Relaxed structures: CoZnSn

Films of CoZnSn were cut with (010) or (100) faces. Each has the bulk's composition, and bare surfaces. Indices refer to the conventional cell of the ordered crystal (Ama2). The in-plane lattice was held at the bulk's, and all atoms relaxed.

CoZnSn (Ama2), relaxed in PBEsol:
{"group": "Ama2", "cell": {"a": 4.135, "b": 8.146, "c": 5.868}, "sites": [["Co", "4b", 0.25, 0.1082, 0.9994], ["Sn", "4b", 0.25, 0.3459, 0.7403], ["Zn", "4b", 0.25, 0.3828, 0.2307]]}

CoZnSn (Ama2), relaxed in r2SCAN+rVV10:
{"group": "Ama2", "cell": {"a": 4.149, "b": 8.136, "c": 5.878}, "sites": [["Co", "4b", 0.25, 0.109, 0.9995], ["Sn", "4b", 0.25, 0.3455, 0.7386], ["Zn", "4b", 0.25, 0.3823, 0.2324]]}

The (010) surface of CoZnSn (Ama2), 8.1 Å film, spin-polarized, relaxed in r2SCAN:
12
Lattice="5.9156 0 0 0 4.1751 0 0 0 19.5787" pbc="T T F"
Sn 1.475 3.131 6.255
Co 2.902 1.044 6.993
Zn 4.839 3.131 7.03
Co 2.949 3.131 8.468
Zn 4.542 1.044 8.792
Sn 1.388 1.044 8.972
Sn 4.346 3.131 10.607
Zn 1.584 3.131 10.786
Co 5.907 1.044 11.11
Zn 1.882 1.044 12.549
Co 5.86 3.131 12.586
Sn 4.433 1.044 13.323

The (010) surface of CoZnSn (Ama2), 8.1 Å film, spin-polarized, relaxed in PBEsol:
12
Lattice="5.8683 0 0 0 4.1345 0 0 0 19.5787" pbc="T T F"
Sn 1.482 3.101 6.37
Zn 4.66 3.101 6.934
Co 2.919 1.034 6.995
Co 2.947 3.101 8.603
Zn 4.507 1.034 8.774
Sn 1.437 1.034 8.946
Sn 4.371 3.101 10.633
Zn 1.572 3.101 10.805
Co 0.013 1.034 10.975
Zn 1.726 1.034 12.645
Co 5.853 3.101 12.584
Sn 4.416 1.034 13.209

The (010) surface of CoZnSn (Ama2), 8.1 Å film, spin-polarized, relaxed in r2SCAN+rVV10:
12
Lattice="5.8779 0 0 0 4.1485 0 0 0 19.5787" pbc="T T F"
Sn 1.467 3.111 6.255
Co 2.898 1.037 6.992
Zn 4.808 3.111 7.036
Co 2.925 3.111 8.474
Zn 4.511 1.037 8.801
Sn 1.371 1.037 8.964
Sn 4.31 3.111 10.615
Zn 1.572 3.111 10.777
Co 5.864 1.037 11.105
Zn 1.869 1.037 12.543
Co 5.837 3.111 12.586
Sn 4.406 1.037 13.323

The (100) surface of CoZnSn (Ama2), 10.3 Å film, relaxed in r2SCAN:
15
Lattice="5.0343 0.0182 0 -1.5761 4.7813 0 0 0 21.2718" pbc="T T F"
Sn 3.658 2.922 6.284
Co 4.367 0.55 6.643
Zn 1.777 0.774 6.564
Co -0.871 4.251 8.48
Zn 0.067 1.857 8.557
Sn 1.6 4.303 8.602
Co 4.3 0.55 10.636
Zn 1.678 0.735 10.636
Sn 3.656 2.948 10.636
Zn 0.067 1.857 12.715
Sn 1.6 4.303 12.67
Co -0.871 4.251 12.792
Co 4.367 0.55 14.629
Zn 1.777 0.774 14.708
Sn 3.658 2.922 14.988

The (100) surface of CoZnSn (Ama2), 10.3 Å film, relaxed in PBEsol:
15
Lattice="5.0201 -0.0007 0 -1.5896 4.7618 0 0 0 21.2718" pbc="T T F"
Sn 3.632 2.898 6.325
Zn 1.772 0.779 6.61
Co 4.35 0.534 6.681
Co -0.893 4.239 8.508
Zn 0.079 1.854 8.582
Sn 1.574 4.243 8.619
Co 4.295 0.52 10.636
Zn 1.678 0.738 10.636
Sn 3.617 2.901 10.636
Zn 0.079 1.854 12.689
Sn 1.574 4.243 12.653
Co -0.893 4.239 12.764
Co 4.35 0.534 14.591
Zn 1.772 0.779 14.662
Sn 3.632 2.898 14.947

The (100) surface of CoZnSn (Ama2), 10.3 Å film, relaxed in r2SCAN+rVV10:
15
Lattice="5.0188 0.0061 0 -1.5827 4.7628 0 0 0 21.2718" pbc="T T F"
Sn 3.642 2.904 6.3
Zn 1.771 0.775 6.588
Co 4.351 0.539 6.659
Co -0.882 4.235 8.494
Zn 0.069 1.85 8.572
Sn 1.583 4.267 8.61
Co 4.288 0.532 10.636
Zn 1.673 0.731 10.636
Sn 3.625 2.917 10.636
Zn 0.069 1.85 12.7
Sn 1.583 4.267 12.661
Co -0.882 4.235 12.778
Co 4.351 0.539 14.613
Zn 1.771 0.775 14.684
Sn 3.642 2.904 14.972
